Relaxed structures: GaAlN2

In GaAlN2, every Ga atom was replaced by B or In. Each began in the structure of GaAlN2, and the atoms and the lattice relaxed within its symmetry.

InAlN2 (R3m), held on the lattice of GaAlN2, relaxed in PBEsol (Quantum ESPRESSO):
{"group": "R3m", "cell": {"a": 3.14, "c": 15.379}, "sites": [["Al", "3a", 0, 0, 0.499], ["In", "3a", 0, 0, 0.002], ["N", "3a", 0, 0, 0.1351], ["N", "3a", 0, 0, 0.614]]}
